Relaxed structures from a DFT study of interstitial H in BeO (P63mc)

They can include metastable forms and reference structures, such as a clean host or a free molecule. Learned potentials proposed many of the starting structures, and made any amorphous part.

A periodic cell (Be112HO112, atomic moments summing to 0.7 μB), relaxed in r2SCAN:
225
Lattice="-1.3454 11.6517 -4.3705 -9.4179 6.991 4.3705 9.4179 -2.3303 8.741" pbc="T T T"
H -1.346 11.652 -3.731
O -1.345 8.542 -2.72
O -2.719 10.859 -2.688
O 0.028 10.859 -2.687
O -4.038 13.207 -2.72
Be -1.346 10.085 -2.167
Be -2.702 12.435 -2.167
O -0.001 3.108 -0.534
O -1.346 5.439 -0.534
O -2.69 7.769 -0.534
O 0 7.768 -0.533
O -4.043 10.095 -0.526
O -1.346 10.095 -0.526
O 1.351 10.094 -0.526
O -5.381 12.429 -0.534
O -2.694 12.43 -0.526
O -6.727 14.758 -0.535
Be 0 1.552 -0.01
Be -1.347 3.885 0
Be -2.692 6.215 -0.001
Be 0 6.214 0
Be -4.038 8.542 0.003
Be -1.345 8.541 0.005
Be 1.347 8.542 0.004
Be -5.385 10.875 0.003
Be -2.695 10.873 0.003
Be 0.003 10.872 0.004
Be -6.727 13.205 0
Be -4.039 13.207 0.004
Be -8.072 15.534 0
O -6.72 8.549 1.64
O -0.001 1.586 1.683
O -4.038 3.886 1.651
O -1.348 3.89 1.652
O 1.347 3.89 1.652
O -5.382 6.215 1.651
O -2.692 6.215 1.651
O 0 6.216 1.651
O 2.692 6.216 1.651
O -4.035 8.544 1.652
O -1.345 8.543 1.653
O 1.346 8.543 1.653
O 4.036 8.546 1.651
O -8.073 10.874 1.651
O -5.381 10.877 1.652
O -2.691 10.874 1.652
O 0 10.874 1.653
O 2.689 10.876 1.652
O -9.418 13.203 1.651
O -6.726 13.204 1.651
O -4.037 13.206 1.652
O -1.346 13.206 1.653
O -8.069 15.53 1.652
O -5.381 15.535 1.65
Be 1.356 0.783 2.204
Be -2.692 3.11 2.185
Be 0 3.13 2.197
Be 2.691 3.11 2.185
Be -4.037 5.439 2.185
Be -1.347 5.441 2.185
Be 1.347 5.442 2.186
Be 4.037 5.439 2.185
Be -5.38 7.769 2.184
Be -2.691 7.768 2.186
Be 0 7.768 2.187
Be 2.692 7.769 2.186
Be -6.725 10.099 2.184
Be -4.037 10.098 2.185
Be -1.346 10.098 2.186
Be 1.345 10.098 2.186
Be 4.034 10.1 2.184
Be -8.072 12.427 2.185
Be -5.382 12.428 2.187
Be -2.692 12.428 2.185
Be 0 12.428 2.184
Be -9.416 14.756 2.185
Be -6.725 14.755 2.186
Be -4.037 14.758 2.186
Be -8.054 17.078 2.197
O 1.347 0.778 3.845
O 4.035 0.776 3.837
O -2.691 3.108 3.837
O 0 3.115 3.845
O 2.69 3.107 3.836
O 5.38 3.106 3.836
O -6.727 5.437 3.836
O -4.036 5.438 3.836
O -1.346 5.439 3.837
O 1.347 5.44 3.837
O 4.036 5.437 3.836
O -8.034 7.79 3.8
O -5.374 7.769 3.835
O -2.689 7.768 3.837
O 0 7.768 3.837
O 2.691 7.768 3.836
O 5.382 7.768 3.836
O -6.723 10.105 3.836
O -4.036 10.098 3.836
O -1.346 10.098 3.836
O 1.344 10.098 3.837
O 4.029 10.1 3.836
O -8.072 12.43 3.836
O -5.38 12.43 3.837
O -2.692 12.427 3.834
O 0 12.427 3.834
O -6.726 14.757 3.837
O -4.037 14.759 3.836
Be 4.038 -0.778 4.373
Be 0 1.558 4.374
Be 2.693 1.555 4.374
Be 5.381 1.553 4.369
Be -4.037 3.884 4.37
Be -1.347 3.887 4.373
Be 1.347 3.887 4.373
Be 4.036 3.884 4.369
Be -8.074 6.215 4.36
Be -5.381 6.215 4.37
Be -2.691 6.216 4.37
Be 0 6.215 4.37
Be 2.692 6.216 4.37
Be 5.382 6.213 4.37
Be -4.033 8.545 4.37
Be -1.345 8.545 4.37
Be 1.345 8.545 4.37
Be 4.036 8.546 4.37
Be 6.729 8.546 4.36
Be -6.714 8.553 4.365
Be -8.072 10.876 4.371
Be -5.379 10.878 4.37
Be -2.691 10.875 4.37
Be -0.001 10.874 4.37
Be 2.687 10.876 4.37
Be -6.726 13.205 4.371
Be -4.035 13.206 4.37
Be -1.346 13.201 4.364
Be -5.381 15.536 4.37
O 6.719 -0.772 6.01
O 2.691 1.554 6.023
O 5.379 1.554 6.02
O -1.347 3.885 6.023
O 1.346 3.884 6.023
O 4.035 3.882 6.02
O 6.726 3.882 6.021
O -5.377 6.213 6.022
O -2.69 6.214 6.021
O 0 6.214 6.021
O 2.69 6.214 6.021
O 5.378 6.209 6.022
O -6.726 8.546 6.021
O -4.036 8.544 6.021
O -1.346 8.544 6.02
O 1.344 8.544 6.02
O 4.03 8.544 6.022
O -5.381 10.876 6.022
O -2.692 10.872 6.02
O 0 10.872 6.021
O 2.689 10.875 6.022
O -4.036 13.205 6.021
O -1.346 13.196 6.01
O 1.345 13.204 6.021
O -2.692 15.535 6.014
Be -1.346 14.749 6.535
Be 4.035 0.777 6.557
Be 6.725 0.778 6.554
Be 0 3.108 6.555
Be 2.691 3.107 6.556
Be 5.38 3.107 6.556
Be 8.072 3.107 6.556
Be -4.034 5.436 6.554
Be -1.346 5.438 6.554
Be 1.345 5.438 6.555
Be 4.035 5.434 6.555
Be 6.725 5.435 6.555
Be -5.38 7.767 6.556
Be -2.691 7.769 6.554
Be -0.001 7.768 6.554
Be 2.687 7.768 6.555
Be 5.362 7.757 6.567
Be -4.037 10.097 6.555
Be -1.346 10.097 6.555
Be 1.344 10.097 6.556
Be 4.033 10.098 6.556
Be -2.691 12.425 6.553
Be 0 12.425 6.553
Be 2.69 12.428 6.555
Be -4.036 14.759 6.554
O 8.034 -1.531 8.17
O 4.035 0.778 8.208
O 6.722 0.784 8.206
O 0 3.106 8.204
O 2.691 3.106 8.206
O 5.38 3.108 8.207
O -4.036 5.437 8.205
O -1.346 5.439 8.204
O 1.346 5.438 8.204
O 4.036 5.436 8.205
O -2.692 7.769 8.204
O -0.001 7.769 8.205
O 2.689 7.769 8.205
O -1.346 10.097 8.207
O 1.346 10.096 8.207
O -2.694 12.42 8.206
O 0.003 12.42 8.206
O -1.345 14.714 8.17
Be 6.713 -0.768 8.735
Be 2.689 1.553 8.741
Be 5.379 1.557 8.741
Be -1.346 3.884 8.736
Be 1.346 3.884 8.736
Be 4.035 3.884 8.741
Be -2.693 6.216 8.735
Be 0 6.216 8.736
Be 2.694 6.216 8.735
Be -1.346 8.544 8.74
Be 1.345 8.544 8.741
Be -2.692 10.871 8.74
Be 0.001 10.871 8.741
Be -1.345 13.189 8.735
O 1.347 3.883 10.384
O 0 6.216 10.384
O -1.347 8.544 10.391
Be 2.69 3.107 10.924
Be -1.353 5.442 10.905
Be 1.353 5.442 10.906
Be -0.001 7.767 10.924

A periodic cell (Be52HO52, charge +1), relaxed in HSE06:
105
Lattice="6.7271 6.991 0 -2.6908 9.3213 0 4.0363 2.3303 8.741" pbc="T T T"
Be -0.026 6.205 0.012
Be 2.673 6.21 0.009
Be 5.359 6.197 0.012
Be -1.362 8.527 0.009
Be 1.321 8.535 0.009
Be 4.014 8.537 0.013
Be -0.023 10.863 0.012
Be 2.656 10.864 0.009
Be 1.327 13.197 0.01
Be 4.01 13.2 0.009
Be -0.018 1.463 0.085
Be 1.378 3.908 0.056
Be 5.285 10.907 0.092
O 1.325 3.877 1.677
O 4.012 3.88 1.678
O -0.023 6.204 1.66
O 2.674 6.202 1.678
O 5.353 6.203 1.68
O -1.363 8.535 1.658
O 1.323 8.536 1.657
O 4.017 8.539 1.66
O 6.709 8.523 1.694
O -0.025 10.865 1.659
O 2.665 10.862 1.658
O 5.346 10.873 1.7
O 4.017 13.194 1.658
Be 2.664 3.086 2.193
Be 1.312 5.431 2.193
Be 4.015 5.428 2.174
Be -0.018 7.759 2.193
Be 2.667 7.772 2.18
Be 5.354 7.766 2.199
Be -1.357 10.079 2.212
Be 1.32 10.088 2.194
Be 4.001 10.087 2.212
Be 6.702 10.089 2.222
Be 2.679 12.41 2.18
Be 5.359 12.43 2.213
Be 4.028 14.744 2.18
O 2.659 3.082 3.838
O 1.306 5.428 3.838
O -0.015 7.759 3.847
O 2.664 7.776 3.832
O 5.367 7.777 3.839
O 1.322 10.09 3.849
O 2.681 12.404 3.83
O 4.038 14.745 3.829
O 8.054 7.752 3.858
O 4.013 10.086 3.856
O 6.708 10.093 3.858
O 5.358 12.422 3.856
O 4.018 5.428 3.955
Be 4.016 3.761 4.319
Be 2.574 6.263 4.319
Be 5.469 6.264 4.317
Be 1.318 3.873 4.385
Be 1.316 8.548 4.384
Be 4.014 8.544 4.385
Be 6.718 8.548 4.389
Be -0.025 10.85 4.389
Be 2.673 10.852 4.386
Be 5.357 10.867 4.391
Be 4.02 13.191 4.381
Be 6.69 13.201 4.388
Be 5.38 15.524 4.387
Be 4.031 5.435 5.679
O 4.016 3.873 5.985
O 2.67 6.207 5.986
O 5.378 6.214 5.974
O 1.329 8.533 6.036
O 4.016 8.531 6.032
O 6.707 8.536 6.037
O 9.398 8.539 6.038
O 2.669 10.87 6.034
O 5.361 10.866 6.037
O 8.056 10.869 6.034
O 4.012 13.199 6.03
O 6.71 13.196 6.037
O 5.361 15.525 6.036
Be 2.664 3.098 6.566
Be 2.676 7.763 6.567
Be 5.359 7.765 6.563
Be 8.053 7.758 6.57
Be 1.326 10.089 6.569
Be 4.016 10.091 6.568
Be 6.704 10.089 6.57
Be 2.676 12.422 6.565
Be 5.361 12.418 6.567
Be 8.048 12.414 6.565
Be 4.019 14.744 6.562
Be 6.707 14.751 6.57
H 3.877 5.371 7.464
O 6.696 5.434 8.218
O 2.666 7.746 8.219
O 5.361 7.75 8.218
O 8.051 7.758 8.226
O 4.014 10.083 8.216
O 6.709 10.089 8.221
O 9.407 10.09 8.224
O 2.661 12.422 8.217
O 5.354 12.419 8.215
O 8.056 12.425 8.219
O 6.702 14.749 8.222
O 8.05 17.079 8.221
O 3.996 5.42 8.41

A periodic cell (Be52HO52, net moment 1 μB), relaxed in HSE06:
105
Lattice="6.7271 6.991 0 -2.6908 9.3213 0 4.0363 2.3303 8.741" pbc="T T T"
Be 1.346 3.885 0
Be -0.001 6.213 0
Be 2.689 6.217 0.001
Be 1.343 8.545 0
Be 2.691 10.875 0
Be 5.382 10.874 0.001
Be 1.347 13.207 0
H 6.727 6.992 0.65
O 0.001 10.876 1.65
O 4.036 13.206 1.65
O 1.347 3.888 1.653
O 4.034 3.882 1.652
O 0.002 6.213 1.652
O 2.688 6.215 1.653
O 5.359 6.202 1.68
O -1.323 8.533 1.68
O 1.348 8.545 1.653
O 4.035 8.546 1.651
O 6.727 8.572 1.681
O 2.69 10.876 1.651
O 5.38 10.879 1.652
Be 2.69 3.107 2.186
Be 1.345 5.439 2.185
Be 4.021 5.429 2.196
Be 0.015 7.759 2.196
Be 2.691 7.768 2.185
Be 5.37 7.775 2.205
Be -1.334 10.105 2.205
Be 1.347 10.098 2.186
Be 4.036 10.101 2.185
Be 6.727 10.117 2.196
Be 2.69 12.428 2.186
Be 5.382 12.43 2.185
Be 4.036 14.747 2.205
O 2.689 3.106 3.836
O 1.346 5.439 3.835
O 4.032 5.436 3.842
O 0.004 7.765 3.843
O 2.695 7.767 3.836
O 5.379 7.77 3.846
O 8.074 7.77 3.845
O 1.346 10.097 3.836
O 4.038 10.098 3.836
O 6.726 10.104 3.842
O 2.691 12.43 3.836
O 5.381 12.431 3.836
O 4.036 14.758 3.845
Be 1.343 3.888 4.37
Be 4.034 3.885 4.37
Be 2.689 6.214 4.374
Be 5.379 6.215 4.376
Be 1.348 8.54 4.369
Be 4.034 8.547 4.377
Be 6.726 8.549 4.376
Be 0.001 10.876 4.372
Be 2.692 10.875 4.366
Be 5.38 10.878 4.373
Be 4.038 13.206 4.372
Be 6.728 13.204 4.373
Be 5.384 15.535 4.375
O 4.036 3.884 6.016
O 2.69 6.214 6.023
O 5.383 6.215 6.025
O 1.347 8.538 6.013
O 4.034 8.547 6.025
O 6.727 8.546 6.025
O 9.419 8.545 6.017
O 2.691 10.876 6.014
O 5.378 10.878 6.022
O 8.066 10.88 6.014
O 4.042 13.209 6.015
O 6.726 13.206 6.021
O 5.383 15.538 6.023
Be 2.683 3.112 6.541
Be 1.347 10.09 6.541
Be 2.697 12.433 6.541
Be 4.037 5.436 6.555
Be 2.691 7.766 6.556
Be 5.381 7.769 6.557
Be 8.075 7.77 6.556
Be 4.035 10.101 6.556
Be 6.724 10.101 6.555
Be 5.383 12.43 6.556
Be 8.071 12.43 6.555
Be 4.039 14.761 6.556
Be 6.727 14.758 6.555
O 4.037 5.44 8.206
O 6.731 5.443 8.208
O 2.693 7.762 8.207
O 5.382 7.768 8.207
O 8.069 7.768 8.208
O 4.038 10.096 8.207
O 6.721 10.1 8.206
O 9.385 10.118 8.175
O 2.724 12.448 8.176
O 5.387 12.429 8.208
O 8.07 12.433 8.206
O 6.726 14.754 8.207
O 8.072 17.052 8.176
Be 4.036 3.886 8.731
Be 9.416 8.546 8.73
Be 2.691 10.875 8.731
Be 8.061 10.883 8.736
Be 4.048 13.212 8.735
Be 8.073 15.524 8.736

A periodic cell (Be52HO52, charge -1), relaxed in HSE06:
105
Lattice="6.7271 6.991 0 -2.6908 9.3213 0 4.0363 2.3303 8.741" pbc="T T T"
Be 0 1.351 0.048
Be 5.557 6.319 0.048
Be -1.524 8.647 0.048
H 6.727 6.992 0.53
O 4.039 8.545 1.649
O -0.002 10.874 1.646
O 4.035 13.21 1.647
O 1.349 3.89 1.655
O 4.033 3.879 1.654
O 0.002 6.209 1.653
O 2.685 6.216 1.654
O 5.339 6.193 1.736
O -1.304 8.522 1.735
O 1.353 8.545 1.656
O 6.726 8.593 1.737
O 2.691 10.876 1.652
O 5.377 10.881 1.655
Be 2.688 3.104 2.178
Be 1.346 5.44 2.177
Be 4.021 5.43 2.199
Be 0.014 7.759 2.196
Be 2.698 7.767 2.178
Be 5.384 7.768 2.214
Be -1.349 10.098 2.21
Be 1.342 10.097 2.179
Be 4.039 10.097 2.18
Be 6.726 10.117 2.199
Be 2.691 12.433 2.179
Be 5.38 12.433 2.176
Be 4.036 14.766 2.209
O 2.686 3.106 3.832
O 1.346 5.442 3.832
O 2.7 7.764 3.834
O 1.345 10.094 3.83
O 4.037 10.096 3.833
O 2.693 12.43 3.83
O 5.383 12.429 3.831
O 4.025 5.432 3.854
O 0.009 7.759 3.85
O 5.377 7.772 3.865
O 8.074 7.771 3.857
O 6.72 10.112 3.853
O 4.037 14.761 3.856
Be 1.337 3.891 4.364
Be 4.033 3.883 4.37
Be 2.691 6.211 4.379
Be 5.375 6.212 4.384
Be 1.351 8.533 4.363
Be 4.035 8.547 4.385
Be 6.727 8.552 4.384
Be 0 10.875 4.372
Be 2.692 10.874 4.363
Be 5.375 10.879 4.378
Be 4.043 13.211 4.364
Be 6.729 13.203 4.372
Be 5.388 15.538 4.379
O 4.037 3.882 6.003
O 2.693 6.206 6.026
O 5.383 6.213 6.032
O 1.35 8.519 5.993
O 4.032 8.546 6.031
O 9.42 8.547 6.004
O 6.727 8.55 6.032
O 2.69 10.875 5.998
O 5.369 10.879 6.024
O 8.05 10.888 5.994
O 4.058 13.22 5.993
O 6.726 13.203 6.018
O 5.39 15.543 6.026
Be 2.669 3.12 6.527
Be 1.347 10.073 6.525
Be 2.714 12.442 6.525
Be 4.04 5.419 6.586
Be 2.694 7.758 6.561
Be 5.382 7.769 6.57
Be 8.087 7.781 6.586
Be 4.018 10.106 6.587
Be 6.715 10.104 6.559
Be 5.382 12.431 6.557
Be 8.07 12.429 6.557
Be 4.045 14.767 6.56
Be 6.729 14.757 6.555
O 9.312 10.159 8.114
O 2.796 12.488 8.111
O 8.073 16.968 8.112
O 4.041 5.42 8.217
O 6.746 5.459 8.207
O 2.701 7.741 8.206
O 5.381 7.768 8.211
O 8.084 7.783 8.216
O 4.019 10.101 8.216
O 6.699 10.105 8.205
O 5.399 12.431 8.205
O 8.063 12.441 8.204
O 6.723 14.743 8.204
Be 5.37 6.2 8.736
Be 6.744 8.544 8.735
Be 4.029 8.561 8.736
Be 5.347 10.87 8.738
Be 8.043 10.887 8.721
Be 4.059 13.224 8.718
Be 6.728 13.206 8.738
Be 9.439 13.179 8.738
Be 8.077 15.506 8.719
Be 5.394 15.569 8.735

A periodic cell (Be52HO52, charge +1), relaxed in DD-RSH-CAM:
105
Lattice="6.7271 6.991 0 -2.6908 9.3213 0 4.0363 2.3303 8.741" pbc="T T T"
Be -0.026 6.204 0.012
Be 2.674 6.211 0.006
Be 5.359 6.196 0.009
Be -1.362 8.526 0.009
Be 1.321 8.535 0.008
Be 4.014 8.537 0.012
Be -0.024 10.864 0.011
Be 2.655 10.865 0.008
Be 1.328 13.197 0.007
Be 4.009 13.2 0.009
Be -0.018 1.459 0.09
Be 1.382 3.91 0.062
Be 5.281 10.908 0.097
O 1.328 3.878 1.68
O 4.012 3.881 1.677
O -0.022 6.204 1.66
O 2.674 6.202 1.675
O 5.353 6.203 1.679
O -1.363 8.535 1.659
O 1.323 8.536 1.657
O 4.016 8.539 1.66
O 6.708 8.521 1.695
O -0.025 10.865 1.659
O 2.665 10.862 1.659
O 5.343 10.874 1.702
O 4.016 13.194 1.659
Be 2.665 3.085 2.194
Be 1.313 5.432 2.194
Be 4.014 5.428 2.165
Be -0.018 7.759 2.192
Be 2.667 7.772 2.18
Be 5.353 7.766 2.2
Be -1.357 10.079 2.212
Be 1.32 10.088 2.193
Be 4.001 10.086 2.213
Be 6.702 10.089 2.222
Be 2.678 12.41 2.179
Be 5.359 12.43 2.213
Be 4.028 14.744 2.179
O 2.662 3.082 3.838
O 1.307 5.431 3.838
O -0.016 7.759 3.848
O 2.662 7.774 3.832
O 5.368 7.775 3.839
O 1.322 10.089 3.848
O 2.679 12.404 3.829
O 4.037 14.748 3.828
O 8.056 7.752 3.858
O 4.012 10.086 3.856
O 6.709 10.093 3.858
O 5.357 12.423 3.856
O 4.018 5.428 3.961
Be 4.017 3.761 4.318
Be 2.574 6.263 4.318
Be 5.469 6.264 4.316
Be 1.319 3.874 4.383
Be 1.316 8.548 4.383
Be 4.014 8.544 4.383
Be 6.719 8.548 4.387
Be -0.024 10.85 4.388
Be 2.672 10.851 4.385
Be 5.357 10.867 4.39
Be 4.019 13.192 4.38
Be 6.689 13.202 4.388
Be 5.38 15.524 4.386
Be 4.03 5.435 5.679
O 4.016 3.875 5.978
O 2.671 6.206 5.98
O 5.375 6.213 5.968
O 1.329 8.532 6.036
O 4.016 8.531 6.032
O 6.706 8.535 6.035
O 9.398 8.54 6.038
O 2.67 10.871 6.034
O 5.36 10.866 6.036
O 8.056 10.868 6.033
O 4.011 13.199 6.03
O 6.71 13.196 6.037
O 5.359 15.525 6.036
Be 2.664 3.099 6.564
Be 2.677 7.762 6.565
Be 5.359 7.764 6.56
Be 8.053 7.759 6.568
Be 1.327 10.089 6.567
Be 4.016 10.091 6.568
Be 6.704 10.089 6.569
Be 2.675 12.422 6.563
Be 5.361 12.417 6.567
Be 8.049 12.414 6.563
Be 4.017 14.744 6.56
Be 6.706 14.751 6.568
H 3.885 5.375 7.498
O 6.695 5.435 8.218
O 2.665 7.745 8.22
O 5.361 7.748 8.218
O 8.052 7.759 8.225
O 4.014 10.082 8.217
O 6.709 10.089 8.22
O 9.408 10.089 8.224
O 2.66 12.421 8.219
O 5.353 12.419 8.215
O 8.056 12.427 8.22
O 6.702 14.75 8.222
O 8.05 17.078 8.22
O 3.996 5.42 8.429

A periodic cell (Be52HO52, net moment 1 μB), relaxed in DD-RSH-CAM:
105
Lattice="6.7271 6.991 0 -2.6908 9.3213 0 4.0363 2.3303 8.741" pbc="T T T"
Be 1.347 3.886 -0.001
Be 0 6.214 0
Be 2.689 6.215 -0.001
Be 1.344 8.545 0
Be 2.691 10.876 -0.001
Be 5.382 10.875 0
Be 1.345 13.207 0
H 6.727 6.992 0.661
O 1.346 3.889 1.652
O 4.033 3.882 1.653
O 0.003 6.212 1.652
O 2.687 6.215 1.652
O 5.354 6.2 1.682
O -1.319 8.53 1.682
O 1.35 8.544 1.653
O 4.036 8.546 1.652
O 6.727 8.577 1.682
O 0 10.876 1.652
O 2.691 10.876 1.652
O 5.38 10.88 1.652
O 4.036 13.206 1.651
Be 2.689 3.107 2.185
Be 1.346 5.439 2.186
Be 4.019 5.429 2.197
Be 0.017 7.758 2.197
Be 2.693 7.768 2.186
Be 5.371 7.775 2.204
Be -1.335 10.105 2.203
Be 1.347 10.097 2.185
Be 4.037 10.101 2.186
Be 6.727 10.118 2.197
Be 2.689 12.428 2.185
Be 5.382 12.431 2.185
Be 4.036 14.748 2.203
O 2.689 3.106 3.836
O 1.345 5.439 3.837
O 4.031 5.435 3.845
O 0.005 7.765 3.844
O 2.694 7.767 3.837
O 5.38 7.77 3.845
O 8.074 7.769 3.843
O 1.346 10.097 3.835
O 4.037 10.099 3.837
O 6.725 10.105 3.844
O 2.691 12.429 3.835
O 5.381 12.431 3.836
O 4.037 14.758 3.842
Be 1.343 3.888 4.37
Be 4.035 3.883 4.371
Be 2.689 6.214 4.373
Be 5.379 6.214 4.374
Be 1.348 8.542 4.37
Be 4.035 8.547 4.375
Be 6.727 8.549 4.374
Be 0.001 10.876 4.372
Be 2.691 10.875 4.368
Be 5.38 10.879 4.373
Be 4.038 13.206 4.371
Be 6.728 13.204 4.373
Be 5.385 15.535 4.373
O 4.036 3.886 6.017
O 2.69 6.214 6.023
O 5.381 6.215 6.023
O 1.347 8.538 6.014
O 4.035 8.545 6.024
O 6.726 8.547 6.023
O 9.417 8.545 6.018
O 2.692 10.875 6.016
O 5.379 10.877 6.022
O 8.066 10.88 6.015
O 4.042 13.21 6.015
O 6.727 13.205 6.022
O 5.383 15.537 6.023
Be 2.683 3.112 6.541
Be 1.346 10.09 6.54
Be 2.698 12.433 6.54
Be 4.036 5.438 6.555
Be 2.691 7.766 6.556
Be 5.381 7.769 6.558
Be 8.072 7.769 6.555
Be 4.036 10.098 6.555
Be 6.724 10.1 6.555
Be 5.383 12.43 6.555
Be 8.071 12.43 6.555
Be 4.038 14.761 6.555
Be 6.727 14.758 6.554
O 4.037 5.438 8.208
O 6.731 5.442 8.207
O 2.693 7.763 8.207
O 5.381 7.768 8.208
O 8.072 7.769 8.207
O 4.036 10.098 8.207
O 6.721 10.1 8.207
O 9.384 10.119 8.175
O 2.725 12.448 8.175
O 5.387 12.429 8.207
O 8.07 12.433 8.207
O 6.725 14.755 8.207
O 8.073 17.05 8.175
Be 4.037 3.887 8.73
Be 9.415 8.545 8.73
Be 2.692 10.874 8.73
Be 8.061 10.882 8.736
Be 4.047 13.212 8.736
Be 8.072 15.524 8.735

A periodic cell (Be52HO52, charge -1), relaxed in DD-RSH-CAM:
105
Lattice="6.7271 6.991 0 -2.6908 9.3213 0 4.0363 2.3303 8.741" pbc="T T T"
Be 0 1.351 0.047
Be 5.557 6.319 0.047
Be -1.524 8.647 0.047
H 6.727 6.992 0.529
O -0.001 10.874 1.647
O 4.036 13.209 1.648
O 1.349 3.89 1.655
O 4.033 3.88 1.654
O 0.002 6.21 1.653
O 2.685 6.216 1.654
O 5.34 6.194 1.738
O -1.305 8.523 1.736
O 1.352 8.545 1.656
O 4.038 8.546 1.65
O 6.726 8.592 1.739
O 2.691 10.876 1.652
O 5.378 10.88 1.655
Be 2.689 3.105 2.179
Be 1.346 5.439 2.176
Be 4.023 5.431 2.199
Be 0.011 7.76 2.196
Be 2.696 7.767 2.178
Be 5.384 7.768 2.216
Be -1.348 10.098 2.213
Be 1.342 10.097 2.179
Be 4.039 10.097 2.18
Be 6.726 10.114 2.198
Be 2.69 12.433 2.179
Be 5.38 12.432 2.176
Be 4.036 14.765 2.212
O 2.686 3.106 3.833
O 1.346 5.442 3.833
O 2.699 7.765 3.834
O 1.345 10.094 3.831
O 4.037 10.096 3.834
O 2.693 12.43 3.831
O 5.383 12.43 3.831
O 4.025 5.432 3.855
O 0.01 7.759 3.85
O 5.377 7.772 3.866
O 8.074 7.772 3.859
O 6.721 10.112 3.854
O 4.037 14.76 3.857
Be 1.336 3.891 4.365
Be 4.033 3.884 4.371
Be 2.691 6.211 4.378
Be 5.375 6.213 4.384
Be 1.351 8.533 4.364
Be 4.035 8.546 4.384
Be 6.727 8.551 4.384
Be -0.001 10.875 4.374
Be 2.692 10.874 4.365
Be 5.376 10.879 4.377
Be 4.044 13.211 4.366
Be 6.729 13.204 4.371
Be 5.388 15.538 4.379
O 4.037 3.883 6.005
O 2.691 6.207 6.025
O 5.384 6.214 6.031
O 1.349 8.52 5.994
O 4.032 8.545 6.03
O 9.419 8.547 6.006
O 6.726 8.551 6.032
O 2.691 10.875 6
O 5.37 10.88 6.024
O 8.051 10.889 5.995
O 4.058 13.219 5.994
O 6.726 13.204 6.018
O 5.39 15.542 6.026
Be 2.668 3.121 6.529
Be 1.347 10.072 6.527
Be 2.715 12.442 6.527
Be 4.04 5.422 6.585
Be 2.693 7.758 6.56
Be 5.382 7.769 6.569
Be 8.086 7.779 6.585
Be 4.02 10.105 6.585
Be 6.716 10.103 6.559
Be 5.382 12.431 6.556
Be 8.07 12.43 6.555
Be 4.044 14.767 6.559
Be 6.728 14.756 6.554
O 9.312 10.159 8.114
O 2.795 12.488 8.113
O 8.073 16.969 8.113
O 4.04 5.428 8.214
O 6.744 5.456 8.206
O 2.699 7.744 8.205
O 5.381 7.768 8.211
O 8.078 7.778 8.214
O 4.027 10.098 8.213
O 6.702 10.105 8.205
O 5.399 12.431 8.204
O 8.062 12.441 8.203
O 6.723 14.743 8.203
Be 5.37 6.201 8.734
Be 6.744 8.543 8.734
Be 4.03 8.561 8.734
Be 5.351 10.869 8.736
Be 8.046 10.887 8.718
Be 4.059 13.223 8.716
Be 6.728 13.206 8.737
Be 9.438 13.182 8.736
Be 8.076 15.508 8.717
Be 5.392 15.567 8.734

A periodic cell (Be52HO52, atomic moments summing to 0.7 μB), relaxed in r2SCAN:
105
Lattice="6.7271 6.991 0 -2.6908 9.3213 0 4.0363 2.3303 8.741" pbc="T T T"
Be 0.011 1.545 0.017
Be 1.361 3.893 0.01
Be 0.001 6.216 0
Be 2.691 6.216 0
Be 5.382 6.194 0.011
Be -1.344 8.541 0.003
Be 1.343 8.545 0
Be 4.024 8.538 0.019
Be 0 10.873 0
Be 2.675 10.884 0.01
Be 5.381 10.888 0.018
Be 1.347 13.205 0.001
Be 4.037 13.204 0.001
O 0.002 6.214 1.65
O 1.343 8.546 1.649
O 1.35 3.887 1.658
O 4.037 3.884 1.653
O 2.691 6.219 1.65
O 5.382 6.208 1.658
O -1.346 8.543 1.655
O 4.036 8.544 1.658
O 6.73 8.539 1.657
O -0.001 10.873 1.651
O 2.684 10.874 1.656
O 5.381 10.88 1.657
O 4.042 13.203 1.652
Be 2.693 3.105 2.186
Be 1.347 5.439 2.187
Be 4.035 5.437 2.186
Be 0.001 7.767 2.185
Be 2.688 7.772 2.186
Be 5.382 7.764 2.19
Be -1.344 10.096 2.191
Be 1.343 10.098 2.188
Be 4.034 10.1 2.188
Be 6.726 10.095 2.186
Be 2.694 12.426 2.184
Be 5.386 12.43 2.19
Be 4.037 14.755 2.189
O 2.692 3.103 3.832
O 1.345 5.439 3.833
O 4.036 5.435 3.832
O 0.001 7.768 3.835
O 2.69 7.775 3.829
O 5.381 7.762 3.839
O 8.072 7.763 3.84
O 1.342 10.1 3.839
O 4.035 10.097 3.837
O 6.723 10.093 3.828
O 2.7 12.428 3.827
O 5.383 12.428 3.84
O 4.039 14.758 3.838
Be 1.34 3.88 4.354
Be 4.044 3.878 4.355
Be 2.691 6.223 4.354
Be 5.381 6.21 4.372
Be 1.344 8.547 4.37
Be 4.037 8.545 4.37
Be 6.725 8.541 4.37
Be -0.002 10.874 4.373
Be 2.691 10.875 4.367
Be 5.38 10.874 4.369
Be 4.04 13.205 4.373
Be 6.728 13.206 4.371
Be 5.384 15.533 4.375
O 4.072 3.862 5.988
O 5.385 6.213 6.024
O 2.692 6.255 5.988
O 4.038 8.55 6.022
O 6.723 8.538 6.022
O 9.417 8.543 6.024
O 1.343 8.552 6.021
O 2.693 10.87 6.019
O 5.376 10.874 6.02
O 8.036 10.854 5.988
O 4.042 13.203 6.024
O 6.727 13.208 6.022
O 5.381 15.535 6.025
Be 2.69 3.107 6.546
Be 4.037 5.435 6.545
Be 2.691 7.781 6.55
Be 6.714 10.091 6.549
Be 8.073 12.428 6.544
Be 5.38 7.765 6.556
Be 8.072 7.767 6.558
Be 1.345 10.1 6.557
Be 4.035 10.098 6.554
Be 2.703 12.42 6.552
Be 5.385 12.428 6.555
Be 4.038 14.756 6.559
Be 6.728 14.761 6.557
H 2.69 4.66 7.194
O 6.731 5.436 8.212
O 4.061 5.45 8.237
O 2.692 7.768 8.205
O 5.384 7.77 8.209
O 8.07 7.764 8.21
O 4.036 10.097 8.205
O 6.726 10.098 8.204
O 9.417 10.069 8.238
O 2.692 12.425 8.207
O 5.379 12.427 8.207
O 8.048 12.442 8.236
O 6.726 14.761 8.209
O 8.075 17.085 8.21
